Crystal record: TaW2Mo8 (C2/m)

The starting structure is a calculated one from the Alexandria database (agm005850061).

Method
Structure relaxed by r2SCAN in our DFT code. Relaxed separately: the hybrid HSE06 (our DFT code), PBEsol (our DFT code) and the machine-learned potential SevenNet-l3i5.

Computing times, on virtual CPUs of a shared AMD EPYC server
Method | k-points | One run
r2SCAN (our DFT code) | 8×8×5 | 2.2 min on 1 CPU
r2SCAN (GPAW) | 8×8×5 | not given
PBEsol (our DFT code) | 8×8×5 | 91 s on 1 CPU
HLE17 (VASP) | 8×8×5 | not given
r2SCAN+rVV10 (our DFT code) | 8×8×5 | 55 s on 2 CPUs
HSE06 (our DFT code) | 8×8×5 | 58 s on 12 CPUs
SevenNet-l3i5 | n/a | under 1 s on 1 CPU
One run is the wall time to compute the 11-atom cell from scratch, at fixed geometry with those k-points, plus any analysis of its bands, orbitals and charges, which differs between methods.

HSE06 tends to make a metal's bands too wide and its moments too large, so a GGA is often nearer to measurement. The density of states is a broadened average over interpolated bands, and can be 20% or more from the value at the Fermi level itself.

Properties
Property | r2SCAN | HSE06 | PBEsol | SevenNet-l3i5
Formation energy (eV/atom) | −0.055 | −0.061 | −0.055 | −0.086
Volume per atom (Å³) | 15.87 | 15.68 | 15.57 | 16.13
Bulk modulus (GPa) | n/a | n/a | 282 | 272
Density of states within 0.4 eV of E_F (states/eV per atom) | 0.50 | 0.39 | 0.55 | n/a
Shear modulus (GPa) | n/a | n/a | 130 | 54
Debye temperature from elasticity (K) | n/a | n/a | 425 | 280
Highest phonon at Γ (cm⁻¹) | n/a | n/a | 260 | 219

It has no band gap in r2SCAN, and the states at the Fermi level are mainly Mo d. It has none in HSE06 either.

Stability
At 0 K, PBEsol finds no imaginary vibration at the zone centre.

Structure
The crystal is monoclinic (C2/m). Its primitive cell in POSCAR format:
TaW2Mo8
1.0
6.5212 -2.2388 0.0086
6.5212 2.2388 0.0086
-3.4534 0 5.9735
Mo Ta W
8 1 2
Direct
0.0911 0.0911 0.4561
0.9089 0.9089 0.5439
0.1829 0.1829 0.9076
0.8171 0.8171 0.0924
0.3618 0.3618 0.8166
0.6382 0.6382 0.1834
0.455 0.455 0.2735
0.545 0.545 0.7265
0 0 0
0.2719 0.2719 0.3633
0.7281 0.7281 0.6367